Relaxed structures: Hf3S3Se2Te

In Hf3S3Se2Te, one Te atom in 4 was replaced by Cl, Sb or Bi. All runs used one cell of 36 atoms, in which the atoms and the lattice relaxed.

Cl substituting for Te in Hf3S3Se2Te (P3m1), 1 in 4, relaxed in r2SCAN+D3(BJ):
{"group": "P3m1", "cell": {"a": 7.402, "c": 18.455}, "sites": [["Cl", "1a", 0, 0, 0.0622], ["Hf", "1c", "2/3", "1/3", 0.3414], ["Hf", "1c", "2/3", "1/3", 0.6689], ["Hf", "1c", "2/3", "1/3", 0.9812], ["Hf", "3d", 0.1666, 0.3333, 0.6689], ["Hf", "3d", 0.1667, 0.3334, 0.3425], ["Hf", "3d", 0.1691, 0.3382, 0.9803], ["S", "1a", 0, 0, 0.7451], ["S", "1b", "1/3", "2/3", 0.5928], ["S", "1b", "1/3", "2/3", 0.9064], ["S", "3d", 0, 0.5, 0.7452], ["S", "3d", 0.3309, 0.1654, 0.9082], ["S", "3d", 0.3334, 0.1667, 0.5929], ["Se", "1a", 0, 0, 0.4278], ["Se", "1b", "1/3", "2/3", 0.2567], ["Se", "3d", 0.3321, 0.1661, 0.2561], ["Se", "3d", 0.5004, 0.0009, 0.4274], ["Te", "3d", 0.0015, 0.5008, 0.0844]]}

Cl substituting for Te in Hf3S3Se2Te (P3m1), 1 in 4, relaxed in rVV10:
{"group": "P3m1", "cell": {"a": 7.483, "c": 18.412}, "sites": [["Cl", "1a", 0, 0, 0.063], ["Hf", "1c", "2/3", "1/3", 0.3415], ["Hf", "1c", "2/3", "1/3", 0.6691], ["Hf", "1c", "2/3", "1/3", 0.9803], ["Hf", "3d", 0.1666, 0.3333, 0.6691], ["Hf", "3d", 0.1667, 0.3334, 0.3429], ["Hf", "3d", 0.1693, 0.3387, 0.9794], ["S", "1a", 0, 0, 0.7465], ["S", "1b", "1/3", "2/3", 0.5918], ["S", "1b", "1/3", "2/3", 0.9045], ["S", "3d", 0, 0.5, 0.7466], ["S", "3d", 0.3308, 0.1654, 0.9065], ["S", "3d", 0.3334, 0.1667, 0.5919], ["Se", "1a", 0, 0, 0.4301], ["Se", "1b", "1/3", "2/3", 0.2552], ["Se", "3d", 0.3317, 0.1659, 0.2543], ["Se", "3d", 0.5006, 0.0011, 0.4295], ["Te", "3d", 0.0014, 0.5007, 0.0859]]}

Cl substituting for Te in Hf3S3Se2Te (P3m1), 1 in 4, relaxed in HSE06+D3(BJ):
{"group": "P3m1", "cell": {"a": 7.315, "c": 17.788}, "sites": [["Cl", "1a", 0, 0, 0.0673], ["Hf", "1c", "2/3", "1/3", 0.3399], ["Hf", "1c", "2/3", "1/3", 0.6687], ["Hf", "1c", "2/3", "1/3", 0.9826], ["Hf", "3d", 0.1666, 0.3333, 0.6687], ["Hf", "3d", 0.1667, 0.3334, 0.3416], ["Hf", "3d", 0.1689, 0.3379, 0.9817], ["S", "1a", 0, 0, 0.7484], ["S", "1b", "1/3", "2/3", 0.589], ["S", "1b", "1/3", "2/3", 0.9041], ["S", "3d", 0, 0.5, 0.7485], ["S", "3d", 0.3304, 0.1652, 0.9057], ["S", "3d", 0.3335, 0.1667, 0.5891], ["Se", "1a", 0, 0, 0.4308], ["Se", "1b", "1/3", "2/3", 0.2519], ["Se", "3d", 0.3313, 0.1657, 0.251], ["Se", "3d", 0.5007, 0.0014, 0.4301], ["Te", "3d", 0.0015, 0.5007, 0.0895]]}

Sb substituting for Te in Hf3S3Se2Te (P3m1), 1 in 4, relaxed in r2SCAN+D3(BJ):
{"group": "P3m1", "cell": {"a": 7.408, "c": 18.562}, "sites": [["Hf", "1c", "2/3", "1/3", 0.3429], ["Hf", "1c", "2/3", "1/3", 0.6681], ["Hf", "1c", "2/3", "1/3", 0.9777], ["Hf", "3d", 0.1659, 0.3317, 0.9772], ["Hf", "3d", 0.1666, 0.3333, 0.3431], ["Hf", "3d", 0.1667, 0.3334, 0.6681], ["S", "1a", 0, 0, 0.7438], ["S", "1b", "1/3", "2/3", 0.5926], ["S", "1b", "1/3", "2/3", 0.9066], ["S", "3d", 0, 0.5, 0.7437], ["S", "3d", 0.3333, 0.1667, 0.5926], ["S", "3d", 0.3349, 0.1674, 0.9059], ["Sb", "1a", 0, 0, 0.0869], ["Se", "1a", 0, 0, 0.428], ["Se", "1b", "1/3", "2/3", 0.258], ["Se", "3d", 0.333, 0.1665, 0.258], ["Se", "3d", 0.5, 0, 0.428], ["Te", "3d", 0.5003, 0.0007, 0.0818]]}

Sb substituting for Te in Hf3S3Se2Te (P3m1), 1 in 4, relaxed in rVV10:
{"group": "P3m1", "cell": {"a": 7.485, "c": 18.535}, "sites": [["Hf", "1c", "2/3", "1/3", 0.3435], ["Hf", "1c", "2/3", "1/3", 0.6683], ["Hf", "1c", "2/3", "1/3", 0.9764], ["Hf", "3d", 0.166, 0.3319, 0.976], ["Hf", "3d", 0.1667, 0.3333, 0.3437], ["Hf", "3d", 0.1667, 0.3334, 0.6683], ["S", "1a", 0, 0, 0.7451], ["S", "1b", "1/3", "2/3", 0.5916], ["S", "1b", "1/3", "2/3", 0.9044], ["S", "3d", 0.3333, 0.1666, 0.5916], ["S", "3d", 0.3348, 0.1674, 0.9039], ["S", "3d", 0.5, 0, 0.745], ["Sb", "1a", 0, 0, 0.0888], ["Se", "1a", 0, 0, 0.4303], ["Se", "1b", "1/3", "2/3", 0.2565], ["Se", "3d", 0.333, 0.1665, 0.2566], ["Se", "3d", 0.5, 0, 0.4304], ["Te", "3d", 0.5003, 0.0006, 0.0829]]}

Sb substituting for Te in Hf3S3Se2Te (P3m1), 1 in 4, relaxed in HSE06+D3(BJ):
{"group": "P3m1", "cell": {"a": 7.318, "c": 17.859}, "sites": [["Hf", "1c", "2/3", "1/3", 0.3413], ["Hf", "1c", "2/3", "1/3", 0.668], ["Hf", "1c", "2/3", "1/3", 0.9793], ["Hf", "3d", 0.166, 0.3321, 0.9789], ["Hf", "3d", 0.1667, 0.3333, 0.3418], ["Hf", "3d", 0.1667, 0.3334, 0.668], ["S", "1a", 0, 0, 0.7472], ["S", "1b", "1/3", "2/3", 0.5887], ["S", "1b", "1/3", "2/3", 0.9042], ["S", "3d", 0, 0.5, 0.7472], ["S", "3d", 0.3333, 0.1667, 0.5887], ["S", "3d", 0.3349, 0.1675, 0.9036], ["Sb", "1a", 0, 0, 0.0928], ["Se", "1a", 0, 0, 0.4306], ["Se", "1b", "1/3", "2/3", 0.2525], ["Se", "3d", 0.3325, 0.1662, 0.2524], ["Se", "3d", 0.5001, 0.0003, 0.4306], ["Te", "3d", 0.5003, 0.0006, 0.0874]]}

Bi substituting for Te in Hf3S3Se2Te (P3m1), 1 in 4, relaxed in r2SCAN+D3(BJ):
{"group": "P3m1", "cell": {"a": 7.404, "c": 18.622}, "sites": [["Bi", "1a", 0, 0, 0.0925], ["Hf", "1c", "2/3", "1/3", 0.3442], ["Hf", "1c", "2/3", "1/3", 0.6679], ["Hf", "1c", "2/3", "1/3", 0.9766], ["Hf", "3d", 0.1667, 0.3333, 0.6679], ["Hf", "3d", 0.1667, 0.3334, 0.344], ["Hf", "3d", 0.1672, 0.3343, 0.9756], ["S", "1a", 0, 0, 0.7435], ["S", "1b", "1/3", "2/3", 0.5926], ["S", "1b", "1/3", "2/3", 0.9045], ["S", "3d", 0.3333, 0.1667, 0.5926], ["S", "3d", 0.3341, 0.1671, 0.9053], ["S", "3d", 0.5, 0, 0.7434], ["Se", "1a", 0, 0, 0.4285], ["Se", "1b", "1/3", "2/3", 0.2588], ["Se", "3d", 0.0002, 0.5001, 0.4287], ["Se", "3d", 0.3336, 0.1668, 0.2591], ["Te", "3d", 0.5005, 0.0009, 0.0805]]}

Bi substituting for Te in Hf3S3Se2Te (P3m1), 1 in 4, relaxed in rVV10:
{"group": "P3m1", "cell": {"a": 7.482, "c": 18.597}, "sites": [["Bi", "1a", 0, 0, 0.0945], ["Hf", "1c", "2/3", "1/3", 0.3448], ["Hf", "1c", "2/3", "1/3", 0.668], ["Hf", "1c", "2/3", "1/3", 0.9755], ["Hf", "3d", 0.1667, 0.3333, 0.668], ["Hf", "3d", 0.1667, 0.3335, 0.3445], ["Hf", "3d", 0.1673, 0.3346, 0.9743], ["S", "1a", 0, 0, 0.7447], ["S", "1b", "1/3", "2/3", 0.5916], ["S", "1b", "1/3", "2/3", 0.9023], ["S", "3d", 0.3333, 0.1666, 0.5916], ["S", "3d", 0.3341, 0.167, 0.9034], ["S", "3d", 0.5, 0, 0.7447], ["Se", "1a", 0, 0, 0.4307], ["Se", "1b", "1/3", "2/3", 0.2573], ["Se", "3d", 0.0003, 0.5001, 0.431], ["Se", "3d", 0.3337, 0.1668, 0.2576], ["Te", "3d", 0.5004, 0.0008, 0.0817]]}

Bi substituting for Te in Hf3S3Se2Te (P3m1), 1 in 4, relaxed in HSE06+D3(BJ):
{"group": "P3m1", "cell": {"a": 7.313, "c": 17.942}, "sites": [["Bi", "1a", 0, 0, 0.0977], ["Hf", "1c", "2/3", "1/3", 0.3432], ["Hf", "1c", "2/3", "1/3", 0.6677], ["Hf", "1c", "2/3", "1/3", 0.9782], ["Hf", "3d", 0.1667, 0.3333, 0.6678], ["Hf", "3d", 0.1668, 0.3335, 0.3428], ["Hf", "3d", 0.1672, 0.3345, 0.9769], ["S", "1a", 0, 0, 0.7468], ["S", "1b", "1/3", "2/3", 0.5888], ["S", "1b", "1/3", "2/3", 0.9019], ["S", "3d", 0.3333, 0.1666, 0.5888], ["S", "3d", 0.3345, 0.1673, 0.9028], ["S", "3d", 0.5, 0, 0.7467], ["Se", "1a", 0, 0, 0.4311], ["Se", "1b", "1/3", "2/3", 0.2535], ["Se", "3d", 0.0003, 0.5002, 0.4315], ["Se", "3d", 0.3337, 0.1669, 0.2539], ["Te", "3d", 0.5003, 0.0006, 0.0859]]}
